Computed properties of HfTa3NbC5 (Imm2)

HfTa3NbC5 was modelled from HfTa3VC5 (Imm2; itself made from TaC by substitution) by replacing V by Nb.

How was it computed?
We optimised the atoms and lattice with plane-wave PBE in VASP, keeping the symmetry. For comparison we relaxed it with the machine-learned potential PET-OMat-S.

Computing times, on virtual CPUs of a shared server
Method | k-points | One run
PBE (VASP) | 11×11×11 | not given
r2SCAN (GPAW) | 11×11×11 | 39 min on 8 CPUs
PET-OMat-S | n/a | under 1 s on 1 CPU
One run is the wall time to compute the 10-atom cell from scratch, at fixed geometry with those k-points, plus any analysis of its bands, orbitals and charges, which differs between methods.

The density of states is a broadened average over interpolated bands, and can be 20% or more from the value at the Fermi level itself. The formation energy's elemental references include diamond-cubic C.

What does the calculation predict?
Property | PBE | PET-OMat-S
Formation energy (eV/atom) | −0.731 | −0.708
Volume per atom (Å³) | 11.46 | 11.50
Bulk modulus (GPa) | n/a | 289
Density of states at E_F (states/eV per atom) | 0.29 | n/a

It has no band gap in PBE, and the states at the Fermi level are mainly Ta d and Nb d.

What is known of its stability?
At 0 K, PET-OMat-S finds no imaginary vibration in a supercell of 80 atoms.

Where are the atoms?
data_HfTa3NbC5
_symmetry_space_group_name_H-M 'Imm2'
_symmetry_Int_Tables_number 44
_cell_length_a 3.187
_cell_length_b 4.51
_cell_length_c 15.942
_cell_angle_alpha 90
_cell_angle_beta 90
_cell_angle_gamma 90
loop_
_atom_site_label
_atom_site_fract_x
_atom_site_fract_y
_atom_site_fract_z
C1 0.5 0 0.3001
C2 0.5 0 0.1027
C3 0 0.5 0.3982
C4 0 0.5 0.1989
C5 0 0.5 0
Nb1 0 0 0.7984
Hf1 0 0 0.9999
Ta1 0 0 0.6014
Ta2 0 0 0.3982
Ta3 0 0 0.2021